Relaxed structures: Ir4Pt5

Films of Ir4Pt5 with (100) faces were cut to different thicknesses. Each has the bulk's composition, and bare surfaces. Indices refer to the conventional cell of the ordered crystal (I4/mmm). On the cubic axes of the simpler crystal in which Ir and Pt aren't told apart, (100) is of the type {110}. The in-plane lattice was held at the bulk's, and all atoms relaxed.

The (100) surface of Ir4Pt5 (I4/mmm), 4.1 Å film, relaxed in r2SCAN:
9
Lattice="3.8887 0 0 0 8.2856 0 0 0 15.7677" pbc="T T F"
Pt 0 2.641 6.533
Pt 0 5.644 6.533
Ir 0 0 6.649
Ir 1.944 1.385 7.884
Pt 1.944 4.143 7.884
Ir 1.944 6.901 7.884
Ir 0 0 9.119
Pt 0 2.641 9.235
Pt 0 5.644 9.235

The (100) surface of Ir4Pt5 (I4/mmm), 4.1 Å film, relaxed in PBEsol:
9
Lattice="3.8713 0 0 0 8.2446 0 0 0 15.7677" pbc="T T F"
Pt 0 2.641 6.549
Pt 0 5.603 6.549
Ir 0 0 6.646
Ir 1.936 1.363 7.884
Pt 1.936 4.122 7.884
Ir 1.936 6.882 7.884
Ir 0 0 9.122
Pt 0 2.641 9.218
Pt 0 5.603 9.218

The (100) surface of Ir4Pt5 (I4/mmm), 12.4 Å film, relaxed in r2SCAN:
27
Lattice="3.8887 0 0 0 8.2856 0 0 0 24.0123" pbc="T T F"
Ir 0 0 6.649
Pt 0 2.683 6.602
Pt 0 5.602 6.602
Ir 1.944 1.33 7.765
Pt 1.944 4.143 7.816
Ir 1.944 6.955 7.765
Ir 0 0 9.181
Pt 0 2.754 9.304
Pt 0 5.532 9.304
Pt 1.944 1.39 10.608
Pt 1.944 6.895 10.608
Ir 1.944 4.143 10.702
Pt 0 0 12.006
Ir 0 2.821 12.006
Ir 0 5.465 12.006
Ir 1.944 4.143 13.311
Pt 1.944 1.39 13.404
Pt 1.944 6.895 13.404
Pt 0 2.754 14.709
Pt 0 5.532 14.709
Ir 0 0 14.831
Ir 1.944 1.33 16.248
Pt 1.944 4.143 16.196
Ir 1.944 6.955 16.248
Ir 0 0 17.363
Pt 0 2.683 17.41
Pt 0 5.602 17.41

The (100) surface of Ir4Pt5 (I4/mmm), 12.4 Å film, relaxed in PBEsol:
27
Lattice="3.8713 0 0 0 8.2446 0 0 0 24.0123" pbc="T T F"
Pt 0 2.678 6.627
Pt 0 5.567 6.627
Ir 0 0 6.674
Ir 1.936 1.326 7.801
Pt 1.936 4.122 7.842
Ir 1.936 6.919 7.801
Ir 0 0 9.213
Pt 0 2.741 9.314
Pt 0 5.504 9.314
Pt 1.936 1.384 10.616
Pt 1.936 6.86 10.616
Ir 1.936 4.122 10.703
Pt 0 0 12.006
Ir 0 2.804 12.006
Ir 0 5.44 12.006
Ir 1.936 4.122 13.309
Pt 1.936 1.384 13.397
Pt 1.936 6.86 13.397
Pt 0 2.741 14.699
Pt 0 5.504 14.699
Ir 0 0 14.799
Ir 1.936 1.326 16.212
Pt 1.936 4.122 16.17
Ir 1.936 6.919 16.212
Ir 0 0 17.339
Pt 0 2.678 17.385
Pt 0 5.567 17.385

The (100) surface of Ir4Pt5 (I4/mmm), 16.5 Å film, relaxed in r2SCAN:
36
Lattice="3.8887 0 0 0 8.2856 0 0 0 28.1347" pbc="T T F"
Ir 0 0 6.64
Pt 0 2.686 6.6
Pt 0 5.6 6.6
Ir 1.944 1.327 7.756
Pt 1.944 4.143 7.819
Ir 1.944 6.958 7.756
Ir 0 0 9.176
Pt 0 2.751 9.299
Pt 0 5.535 9.299
Pt 1.944 1.394 10.61
Pt 1.944 6.892 10.61
Ir 1.944 4.143 10.697
Pt 0 0 11.975
Ir 0 2.823 12.001
Ir 0 5.462 12.001
Ir 1.944 4.143 13.308
Pt 1.944 1.383 13.4
Pt 1.944 6.903 13.4
Pt 0 2.76 14.735
Pt 0 5.525 14.735
Ir 0 0 14.827
Ir 1.944 1.32 16.134
Ir 1.944 6.966 16.134
Pt 1.944 4.143 16.159
Ir 0 0 17.438
Pt 0 2.749 17.525
Pt 0 5.536 17.525
Pt 1.944 1.392 18.836
Pt 1.944 6.894 18.836
Ir 1.944 4.143 18.958
Pt 0 0 20.316
Ir 0 2.816 20.379
Ir 0 5.47 20.379
Pt 1.944 1.457 21.535
Ir 1.944 4.143 21.495
Pt 1.944 6.829 21.535

The (100) surface of Ir4Pt5 (I4/mmm), 16.5 Å film, relaxed in PBEsol:
36
Lattice="3.8713 0 0 0 8.2446 0 0 0 28.1347" pbc="T T F"
Pt 0 2.68 6.633
Pt 0 5.565 6.633
Ir 0 0 6.674
Ir 1.936 1.324 7.801
Ir 1.936 6.921 7.801
Pt 1.936 4.122 7.852
Ir 0 0 9.214
Pt 0 2.738 9.318
Pt 0 5.506 9.318
Pt 1.936 1.387 10.626
Pt 1.936 6.858 10.626
Ir 1.936 4.122 10.709
Pt 0 0 11.989
Ir 0 2.806 12.012
Ir 0 5.439 12.012
Ir 1.936 4.122 13.32
Pt 1.936 1.378 13.4
Pt 1.936 6.866 13.4
Pt 0 2.744 14.735
Pt 0 5.501 14.735
Ir 0 0 14.814
Ir 1.936 1.317 16.123
Pt 1.936 4.122 16.146
Ir 1.936 6.928 16.123
Ir 0 0 17.426
Pt 0 2.736 17.509
Pt 0 5.509 17.509
Pt 1.936 1.384 18.817
Pt 1.936 6.861 18.817
Ir 1.936 4.122 18.921
Pt 0 0 20.283
Ir 0 2.798 20.334
Ir 0 5.446 20.334
Pt 1.936 1.443 21.502
Ir 1.936 4.122 21.46
Pt 1.936 6.802 21.502
